Trigonal SnPt2S3Se3 from first principles

The starting structure is that of PtSe2 (P-3m1), with 1/3 of the Pt replaced by Sn and 1/2 of the Se replaced by S in one ordered arrangement.

Structure relaxed by r2SCAN+D3(BJ) in the program VASP. Also run on that structure: the hybrid PBE0@PBE (GPAW).

Computing times, on virtual CPUs of a shared Intel Xeon server
Method | k-points | One run
r2SCAN+D3(BJ) (VASP) | 8×8×2 | not given
r2SCAN+D3(BJ) (GPAW) | 8×8×2 | 3.4 min on 4 CPUs
GLLB-SC (GPAW) | 8×8×2 | 80 s on 2 CPUs
PBE0@PBE (GPAW) | 5×5×1 | 93 s on 2 CPUs
One run is the wall time to compute the 9-atom cell from scratch, at fixed geometry with those k-points, plus any analysis of its bands, orbitals and charges, which differs between methods.

The PBE0@PBE k-mesh misses a band edge, which was reached by a step of 0.25 eV along the r2SCAN+D3(BJ) bands. Spin-orbit coupling is left out of the properties listed below, though the crystal holds Pt. The formation energy's elemental references include the S8 molecule.

The crystal is trigonal (P3m1). Its primitive cell in JSON:
{"lattice_angstrom": [[1.8322, 3.1735, 0.0], [1.8322, -3.1735, 0.0], [0.0, 0.0, -16.4627]], "species": ["S", "S", "S", "Se", "Se", "Se", "Sn", "Pt", "Pt"], "fractional": [[0.3333, 0.6667, 0.9391], [0.6667, 0.3333, 0.3919], [0.3333, 0.6667, 0.2503], [0.6667, 0.3333, 0.7639], [0.3333, 0.6667, 0.5664], [0.6667, 0.3333, 0.0907], [0.0, 0.0, 0.6653], [0.0, 0.0, 0.0115], [0.0, 0.0, 0.3208]]}

Band gap (eV): r2SCAN+D3(BJ) gives 0.70, PBE0@PBE gives 1.59
Formation energy (eV/atom): r2SCAN+D3(BJ) gives −0.443
Volume per atom (Å³): r2SCAN+D3(BJ) gives 21.27
Harmonic-mean electron mass (m_e): r2SCAN+D3(BJ) gives 0.495

In r2SCAN+D3(BJ) the gap is indirect; the valence edge is mainly S p and Se p; the conduction edge is mainly Se p and Sn s. Rev-vdW-DF2 in the program VASP disagrees on the band gap, giving 0.19 eV.

At 0 K, the machine-learned potential PET-OMat-S+D3(BJ) finds no imaginary vibration in a supercell of 36 atoms.